Relaxed structures: MnIrPtGa

In MnIrPtGa, one Ga atom in 8 was replaced by Al or Cd. All runs used one cell of 32 atoms, in which the atoms and the lattice relaxed.

MnIrPtGa (I-4m2), spin-polarized, relaxed in r2SCAN:
{"group": "I-4m2", "cell": {"a": 4.04, "c": 6.975}, "sites": [["Ga", "2b", 0, 0, 0.5], ["Ir", "2c", 0, 0.5, 0.25], ["Mn", "2a", 0, 0, 0], ["Pt", "2d", 0, 0.5, 0.75]]}

Al substituting for Ga in MnIrPtGa (I-4m2), 1 in 8, spin-polarized, relaxed in r2SCAN:
{"group": "I-4m2", "cell": {"a": 8.087, "c": 13.914}, "sites": [["Al", "2a", 0, 0, 0], ["Ga", "2b", 0, 0, 0.5], ["Ga", "4f", 0, 0.5, 0], ["Ga", "8h", 0.2498, 0.2502, 0.25], ["Ir", "8i", 0, 0.2495, 0.876], ["Ir", "8i", 0, 0.25, 0.3746], ["Mn", "2c", 0, 0.5, 0.25], ["Mn", "2d", 0, 0.5, 0.75], ["Mn", "4e", 0, 0, 0.2492], ["Mn", "8g", 0.2494, 0.2494, 0.5], ["Pt", "8i", 0, 0.249, 0.1237], ["Pt", "8i", 0, 0.2499, 0.6254]]}

Al substituting for Ga in MnIrPtGa (I-4m2), 1 in 8, spin-polarized, relaxed in PBEsol:
{"group": "I-4m2", "cell": {"a": 7.944, "c": 14.047}, "sites": [["Al", "2a", 0, 0, 0], ["Ga", "2b", 0, 0, 0.5], ["Ga", "4f", 0, 0.5, 0], ["Ga", "8h", 0.2498, 0.2502, 0.25], ["Ir", "8i", 0, 0.2495, 0.8758], ["Ir", "8i", 0, 0.2501, 0.3746], ["Mn", "2c", 0, 0.5, 0.25], ["Mn", "2d", 0, 0.5, 0.75], ["Mn", "4e", 0, 0, 0.2493], ["Mn", "8g", 0.2494, 0.2494, 0.5], ["Pt", "8i", 0, 0.2491, 0.1239], ["Pt", "8i", 0, 0.2499, 0.6253]]}

Cd substituting for Ga in MnIrPtGa (I-4m2), 1 in 8, spin-polarized, relaxed in r2SCAN:
{"group": "I-4m2", "cell": {"a": 8.117, "c": 13.978}, "sites": [["Cd", "2a", 0, 0, 0], ["Ga", "2b", 0, 0, 0.5], ["Ga", "4f", 0, 0.5, 0.5002], ["Ga", "8h", 0.2499, 0.2501, 0.75], ["Ir", "8i", 0, 0.2497, 0.3763], ["Ir", "8i", 0, 0.2556, 0.8693], ["Mn", "2c", 0, 0.5, 0.25], ["Mn", "2d", 0, 0.5, 0.75], ["Mn", "4e", 0, 0, 0.2507], ["Mn", "8g", 0.2479, 0.2479, 0], ["Pt", "8i", 0, 0.2486, 0.6237], ["Pt", "8i", 0, 0.2537, 0.1296]]}

Cd substituting for Ga in MnIrPtGa (I-4m2), 1 in 8, spin-polarized, relaxed in PBEsol:
{"group": "I-4m2", "cell": {"a": 7.974, "c": 14.094}, "sites": [["Cd", "2a", 0, 0, 0], ["Ga", "2b", 0, 0, 0.5], ["Ga", "4f", 0, 0.5, 0.5003], ["Ga", "8h", 0.2499, 0.2501, 0.25], ["Ir", "8i", 0, 0.2498, 0.3759], ["Ir", "8i", 0, 0.2551, 0.8694], ["Mn", "2c", 0, 0.5, 0.25], ["Mn", "2d", 0, 0.5, 0.75], ["Mn", "4e", 0, 0, 0.2506], ["Mn", "8g", 0.2484, 0.2484, 0], ["Pt", "8i", 0, 0.2486, 0.6241], ["Pt", "8i", 0, 0.2533, 0.129]]}
